Relaxed structures: ZrPS

In ZrPS, every Zr atom was replaced by Ti or Hf. Each began in the structure of ZrPS, and the atoms and the lattice relaxed within its symmetry.

ZrPS (P4/nmm), relaxed in SG4 (VASP):
{"group": "P4/nmm", "origin": 2, "cell": {"a": 3.539, "c": 7.786}, "sites": [["P", "2a", 0.25, 0.75, 0], ["S", "2c", 0.25, 0.25, 0.3778], ["Zr", "2c", 0.25, 0.25, 0.7424]]}

ZrPS (P4/nmm), relaxed in optB86b-vdW (VASP):
{"group": "P4/nmm", "origin": 2, "cell": {"a": 3.597, "c": 7.812}, "sites": [["P", "2a", 0.25, 0.75, 0], ["S", "2c", 0.25, 0.25, 0.3762], ["Zr", "2c", 0.25, 0.25, 0.7422]]}

TiPS (P4/nmm), relaxed in r2SCAN (our DFT code):
{"group": "P4/nmm", "origin": 2, "cell": {"a": 3.452, "c": 7.439}, "sites": [["P", "2a", 0.25, 0.75, 0], ["S", "2c", 0.25, 0.25, 0.3742], ["Ti", "2c", 0.25, 0.25, 0.7465]]}

TiPS (P4/nmm), relaxed in PBEsol (our DFT code):
{"group": "P4/nmm", "origin": 2, "cell": {"a": 3.41, "c": 7.354}, "sites": [["P", "2a", 0.25, 0.75, 0], ["S", "2c", 0.25, 0.25, 0.3776], ["Ti", "2c", 0.25, 0.25, 0.7441]]}

TiPS (P4/nmm), relaxed in SG4 (VASP):
{"group": "P4/nmm", "origin": 2, "cell": {"a": 3.396, "c": 7.341}, "sites": [["P", "2a", 0.25, 0.75, 0], ["S", "2c", 0.25, 0.25, 0.3778], ["Ti", "2c", 0.25, 0.25, 0.7435]]}

TiPS (P4/nmm), relaxed in optB86b-vdW (VASP):
{"group": "P4/nmm", "origin": 2, "cell": {"a": 3.45, "c": 7.394}, "sites": [["P", "2a", 0.25, 0.75, 0], ["S", "2c", 0.25, 0.25, 0.3764], ["Ti", "2c", 0.25, 0.25, 0.7433]]}

HfPS (P4/nmm), relaxed in PBEsol (our DFT code):
{"group": "P4/nmm", "origin": 2, "cell": {"a": 3.539, "c": 7.7}, "sites": [["Hf", "2c", 0.25, 0.25, 0.7439], ["P", "2a", 0.25, 0.75, 0], ["S", "2c", 0.25, 0.25, 0.3769]]}

HfPS (P4/nmm), relaxed in SG4 (VASP):
{"group": "P4/nmm", "origin": 2, "cell": {"a": 3.522, "c": 7.686}, "sites": [["Hf", "2c", 0.25, 0.25, 0.7435], ["P", "2a", 0.25, 0.75, 0], ["S", "2c", 0.25, 0.25, 0.3774]]}

HfPS (P4/nmm), relaxed in optB86b-vdW (VASP):
{"group": "P4/nmm", "origin": 2, "cell": {"a": 3.58, "c": 7.706}, "sites": [["Hf", "2c", 0.25, 0.25, 0.7437], ["P", "2a", 0.25, 0.75, 0], ["S", "2c", 0.25, 0.25, 0.376]]}

TiPS (P4/nmm), held on the lattice of ZrPS, relaxed in r2SCAN (our DFT code):
{"group": "P4/nmm", "origin": 2, "cell": {"a": 3.609, "c": 7.841}, "sites": [["P", "2a", 0.25, 0.75, 0], ["S", "2c", 0.25, 0.25, 0.3558], ["Ti", "2c", 0.25, 0.25, 0.7624]]}

TiPS (P4/nmm), held on the lattice of ZrPS, relaxed in PBEsol (our DFT code):
{"group": "P4/nmm", "origin": 2, "cell": {"a": 3.553, "c": 7.792}, "sites": [["P", "2a", 0.25, 0.75, 0], ["S", "2c", 0.25, 0.25, 0.3632], ["Ti", "2c", 0.25, 0.25, 0.7573]]}

TiPS (P4/nmm), held on the lattice of ZrPS, relaxed in SG4 (VASP):
{"group": "P4/nmm", "origin": 2, "cell": {"a": 3.539, "c": 7.786}, "sites": [["P", "2a", 0.25, 0.75, 0], ["S", "2c", 0.25, 0.25, 0.3638], ["Ti", "2c", 0.25, 0.25, 0.7567]]}

TiPS (P4/nmm), held on the lattice of ZrPS, relaxed in optB86b-vdW (VASP):
{"group": "P4/nmm", "origin": 2, "cell": {"a": 3.597, "c": 7.812}, "sites": [["P", "2a", 0.25, 0.75, 0], ["S", "2c", 0.25, 0.25, 0.3644], ["Ti", "2c", 0.25, 0.25, 0.7555]]}
